Relaxed structures: TlVO3

Films of TlVO3 with (010) faces were cut to different thicknesses. Each has the bulk's composition, and bare surfaces. Indices refer to the conventional cell of the ordered crystal (Pbcm). The in-plane lattice was held at the bulk's, and all atoms relaxed.

The (010) surface of TlVO3 (Pbcm), 5.5 Å film, relaxed in PBEsol:
10
Lattice="5.7604 0 0 0 5.1691 0 0 0 17.8784" pbc="T T F"
O 1.44 2.296 6.521
Tl 4.32 0.271 7.371
V 1.44 2.764 8.057
O 1.44 4.427 8.159
O 0 2.091 8.939
O 2.88 2.091 8.939
O 4.32 4.427 9.719
V 4.32 2.764 9.821
Tl 1.44 0.271 10.508
O 4.32 2.296 11.357

The (010) surface of TlVO3 (Pbcm), 11.0 Å film, relaxed in PBEsol:
20
Lattice="5.7604 0 0 0 5.1691 0 0 0 23.3551" pbc="T T F"
O 1.44 2.257 6.53
Tl 4.32 0.239 7.41
V 1.44 2.748 8.06
O 1.44 4.402 8.121
O 2.914 2.096 8.921
O 5.727 2.096 8.921
V 4.32 2.716 9.85
O 4.32 4.379 9.85
Tl 1.44 0.283 10.626
O 4.32 2.164 11.39
O 1.44 3.005 11.965
Tl 4.32 4.886 12.729
O 1.44 0.79 13.505
V 1.44 2.453 13.505
O 0.034 3.073 14.434
O 2.847 3.073 14.434
O 4.32 0.767 15.234
V 4.32 2.421 15.295
Tl 1.44 4.93 15.945
O 4.32 2.912 16.825

The (010) surface of TlVO3 (Pbcm), 16.4 Å film, relaxed in PBEsol:
30
Lattice="5.7604 0 0 0 5.1691 0 0 0 28.8317" pbc="T T F"
O 1.44 2.269 6.533
Tl 4.32 0.257 7.422
V 1.44 2.769 8.06
O 1.44 4.423 8.113
O 2.915 2.121 8.925
O 5.725 2.121 8.925
V 4.32 2.734 9.858
O 4.32 4.399 9.88
Tl 1.44 0.31 10.636
O 4.32 2.167 11.392
O 1.44 3.015 11.974
Tl 4.32 4.858 12.731
O 1.44 0.784 13.456
V 1.44 2.436 13.506
O 0 3.031 14.416
O 2.88 3.031 14.416
V 4.32 2.436 15.326
O 4.32 0.784 15.376
Tl 1.44 4.858 16.101
O 4.32 3.015 16.858
O 1.44 2.167 17.44
Tl 4.32 0.31 18.196
V 1.44 2.734 18.974
O 1.44 4.399 18.952
O 0.035 2.121 19.907
O 2.845 2.121 19.907
O 4.32 4.423 20.719
V 4.32 2.769 20.771
Tl 1.44 0.257 21.409
O 4.32 2.269 22.298

The (010) surface of TlVO3 (Pbcm), 21.9 Å film, relaxed in PBEsol:
40
Lattice="5.7604 0 0 0 5.1691 0 0 0 34.3084" pbc="T T F"
O 1.44 2.241 6.533
Tl 4.32 0.228 7.423
V 1.44 2.742 8.059
O 1.44 4.395 8.109
O 2.916 2.095 8.923
O 5.725 2.095 8.923
V 4.32 2.707 9.858
O 4.32 4.371 9.885
Tl 1.44 0.287 10.637
O 4.32 2.134 11.391
O 1.44 2.992 11.972
Tl 4.32 4.822 12.728
O 1.44 0.754 13.441
V 1.44 2.405 13.501
O 2.881 2.995 14.413
O 5.759 2.995 14.413
V 4.32 2.411 15.33
O 4.32 0.759 15.408
Tl 1.44 4.821 16.113
O 4.32 3.011 16.853
O 1.44 2.158 17.455
Tl 4.32 0.348 18.195
O 1.44 4.41 18.9
V 1.44 2.758 18.979
O 0.001 2.174 19.895
O 2.879 2.174 19.895
V 4.32 2.764 20.807
O 4.32 4.415 20.867
Tl 1.44 0.347 21.581
O 4.32 2.177 22.337
O 1.44 3.035 22.917
Tl 4.32 4.882 23.671
O 1.44 0.798 24.423
V 1.44 2.462 24.45
O 0.036 3.074 25.385
O 2.845 3.074 25.385
O 4.32 0.774 26.2
V 4.32 2.427 26.249
Tl 1.44 4.941 26.885
O 4.32 2.928 27.776
